Crystal record: AlVC2 (P63mc)

The starting structure is that of SiC (P6_3mc), with Si replaced by equal parts of Al and V in one ordered arrangement.

Quantum ESPRESSO relaxed the cell in PBEsol, with GBRV 1.5 ultrasoft PBEsol pseudopotentials, cutoffs of 40 Ry for the orbitals and 320 Ry for the density, and Gaussian smearing of 0.02 eV. A copy was also relaxed with the machine-learned potential PET-OMat-S.

Computing times, on virtual CPUs of a shared server
Method | k-points | One run
PBEsol (Quantum ESPRESSO) | 10×10×3 | 89 s on 1 CPU
PET-OMat-S | n/a | under 1 s on 1 CPU
One run is the wall time to compute the 8-atom cell from scratch, at fixed geometry with those k-points, plus any analysis of its bands, orbitals and charges, which differs between methods.

The formation energy's elemental references include diamond-cubic C.

The crystal is hexagonal (P63mc). Its primitive cell in extended XYZ format, in Å:
8
Lattice="3.2892 0 0 -1.6446 2.8486 0 0 0 9.8186" pbc="T T T"
C 1.645 0.95 7.229
C 0 1.899 2.32
C 0 0 4.944
C 0 0 0.034
Al 1.645 0.95 9.289
Al 0 1.899 4.38
V 0 0 6.776
V 0 0 1.867

Al has 4 C at 1.98 to 2.06 Å; V has 4 C at 1.83 to 1.95 Å.

At 0 K, PBEsol finds no imaginary vibration at the zone centre. In PBEsol it is unstable against its elements.

Band gap (eV): PBEsol gives 0.57
Formation energy (eV/atom): PBEsol gives 0.164, PET-OMat-S gives 0.118
Volume per atom (Å³): PBEsol gives 11.50, PET-OMat-S gives 11.82
Bulk modulus (GPa): PBEsol gives 166, PET-OMat-S gives 157
Harmonic-mean electron mass (m_e): PBEsol gives 0.620
Shear modulus (GPa): PBEsol gives 61, PET-OMat-S gives 61
Highest TO phonon at Γ (cm⁻¹): PBEsol gives 846, PET-OMat-S gives 859

In PBEsol the gap is indirect; the valence edge is mainly C p and V d; the conduction edge is mainly V d.